Relaxed structures: BaTi2Sb2S

In BaTi2Sb2S, every Ti atom was replaced by Cr or Ru. Each began in the structure of BaTi2Sb2S, and the atoms and the lattice relaxed within its symmetry.

BaTi2Sb2S (P4/mmm), spin-polarized, relaxed in PBEsol (VASP):
{"group": "P4/mmm", "cell": {"a": 4.681, "c": 6.507}, "sites": [["Ba", "1d", 0.5, 0.5, 0.5], ["S", "1c", 0.5, 0.5, 0], ["Sb", "2g", 0, 0, 0.2611], ["Ti", "2f", 0, 0.5, 0]]}

BaCr2Sb2S (P4/mmm), held on the lattice of BaTi2Sb2S, spin-polarized, relaxed in PBEsol (VASP):
{"group": "P4/mmm", "cell": {"a": 4.681, "c": 6.507}, "sites": [["Ba", "1d", 0.5, 0.5, 0.5], ["Cr", "2f", 0, 0.5, 0], ["S", "1c", 0.5, 0.5, 0], ["Sb", "2g", 0, 0, 0.2518]]}
